Relaxed structures: HoPo

Biaxial strain was applied to HoPo in the (001) plane. Positive strain is tensile. The atoms and the rest of the lattice relaxed, so that the only stress is the imposed one.

HoPo (I4/mmm), spin-polarized, relaxed in PBEsol (doubtful):
{"group": "I4/mmm", "cell": {"a": 4.5, "c": 6.342}, "sites": [["Ho", "2a", 0, 0, 0], ["Po", "2b", 0, 0, 0.5]]}

HoPo (I4/mmm), +1% biaxial strain in the (001) plane, spin-polarized, relaxed in PBEsol (doubtful):
{"group": "Fmmm", "cell": {"a": 6.358, "b": 6.405, "c": 6.428}, "sites": [["Ho", "4a", 0, 0, 0], ["Po", "4b", 0, 0, 0.5]]}

HoPo (I4/mmm), +3% biaxial strain in the (001) plane, spin-polarized, relaxed in PBEsol (doubtful):
{"group": "Fmmm", "cell": {"a": 6.334, "b": 6.532, "c": 6.555}, "sites": [["Ho", "4a", 0, 0, 0], ["Po", "4b", 0, 0, 0.5]]}

HoPo (I4/mmm), +3% biaxial strain in the (001) plane, other dimensions held, spin-polarized, relaxed in PBEsol (doubtful):
{"group": "Fmmm", "cell": {"a": 6.364, "b": 6.532, "c": 6.555}, "sites": [["Ho", "4a", 0, 0, 0], ["Po", "4b", 0, 0, 0.5]]}
